Relaxed structures: In2S3

Films of In2S3 with (0001) faces were cut to different thicknesses. Each has the bulk's composition, and bare surfaces. The in-plane lattice was held at the bulk's, and all atoms relaxed.

The (0001) surface of In2S3 (R-3c), 6.0 Å film, relaxed in PBE (GPAW):
10
Lattice="6.6521 0 0 -3.326 5.7608 0 0 0 18.1803" pbc="T T F"
S 2.114 0.18 7.48
S 5.44 1.741 7.48
In 0 3.841 7.459
S 2.425 3.841 7.48
In 0 0 9.09
In 3.326 1.92 9.09
S 4.538 0.18 10.7
S 1.212 1.741 10.7
In 0 3.841 10.721
S 4.227 3.841 10.7

The (0001) surface of In2S3 (R-3c), 8.9 Å film, relaxed in PBE (GPAW):
15
Lattice="6.6521 0 0 -3.326 5.7608 0 0 0 21.1611" pbc="T T F"
S 2.217 0 7.539
S -1.109 1.92 7.539
S 2.217 3.841 7.539
In 0 0 8.769
In 3.326 1.92 8.77
In 0 3.841 8.769
S 4.435 0 10.581
S 1.109 1.92 10.581
S -2.217 3.841 10.581
In 0 0 12.392
In 3.326 1.92 12.392
In 0 3.841 12.392
S 2.217 0 13.622
S -1.109 1.92 13.622
S 2.217 3.841 13.622

The (0001) surface of In2S3 (R-3c), 11.9 Å film, relaxed in PBE (GPAW):
20
Lattice="6.6521 0 0 -3.326 5.7608 0 0 0 24.1419" pbc="T T F"
S 2.299 0.142 7.505
S 5.379 1.92 7.505
S 2.3 3.699 7.505
In 0 0 8.503
In 0 3.841 8.499
In 3.326 1.92 9.133
S 0.992 1.92 10.508
S -2.16 3.942 10.508
S 1.167 5.66 10.508
In 0 0 12.072
In 0 3.841 12.07
S -0.992 1.921 13.634
S 2.159 3.941 13.634
S -1.166 5.66 13.634
In 3.326 1.92 15.009
In 0 0 15.642
In 0 3.841 15.639
S 4.352 0.142 16.637
S 1.273 1.921 16.637
S 4.353 3.698 16.637
